Trigonal Pb3SnTe4 from first principles

This crystal was derived from Pb3SnSe4 (R-3m; itself made from PbSe by substitution) by replacing Se by Te.

The geometry is from r2SCAN (our DFT code, 500 eV cutoff) under symmetry constraints. Values from the hybrid HSE06 (our DFT code) and PBEsol (our DFT code) follow a separate relaxation.

Computing times, on virtual CPUs of a shared AMD EPYC server
Method | k-points | One run
r2SCAN (our DFT code) | 7×7×7 | 88 s on 1 CPU
r2SCAN (VASP) | 7×7×7 | not given
PBEsol (our DFT code) | 7×7×7 | 47 s on 1 CPU
r2SCAN+SOC (VASP) | 7×7×7 | not given
TASK (VASP) | 7×7×7 | not given
TPSSh (VASP) | 4×4×4 | not given
HSE06 (our DFT code) | 4×4×4 | 49 s on 2 CPUs
One run is the wall time to compute the 8-atom cell from scratch, at fixed geometry with those k-points, plus any analysis of its bands, orbitals and charges, which differs between methods. Semilocal runs correct the energies, forces and stresses of HSE06 (our DFT code) for a coarse k-mesh, and a single run's time leaves them out.

Spin-orbit coupling is left out of the properties listed below, though the crystal holds Pb and Te. The HSE06 k-mesh is coarse, which can put its gap about 0.05 eV off.

The crystal is trigonal (R-3m). Its primitive cell in fractional coordinates:
a, b, c = 4.59, 4.59, 15.245 Å; α, β, γ = 90°, 98.66°, 120°
Te 0.7511 0.3756 0.1267
Te 0.2537 0.1269 0.3806
Te 0.7463 0.8731 0.6194
Te 0.2489 0.6244 0.8733
Sn 0 0.5 0.5
Pb 0 0 0
Pb 0.5022 0.7511 0.2533
Pb 0.4978 0.2489 0.7467

Band gap (eV): r2SCAN gives 0.82, HSE06 gives 0.92, PBEsol gives 0.43
Formation energy (eV/atom): r2SCAN gives −0.447, HSE06 gives −0.419, PBEsol gives −0.353
Volume per atom (Å³): r2SCAN gives 34.25, HSE06 gives 33.97, PBEsol gives 32.84
Bulk modulus (GPa): PBEsol gives 45

In r2SCAN the gap is direct; the conduction edge is mainly Pb p, Sn p and Te s. The tight-binding model GFN1-xTB disagrees on the bulk modulus, giving 100 GPa. TASK in the program VASP disagrees on the band gap, giving 1.38 eV.

The measured highest zone-centre phonon is 35.7 cm⁻¹ at 300 K (Yakovlev et al., 2020; on samples of about this composition whose sites are disordered), while r2SCAN gives 126 cm⁻¹.

The polar vibrations of monochalcogenides of Ge, Sn or Pb are sensitive to the pseudopotential, the basis and, with a narrow gap or none, the k-mesh. Under one functional, two programs can differ on them by tens of cm⁻¹, and even on whether the cell is stable, so a difference between methods needn't come from the functional. At 0 K, r2SCAN finds a vibration that is very soft or unstable, though PBEsol finds no imaginary vibration at the zone centre.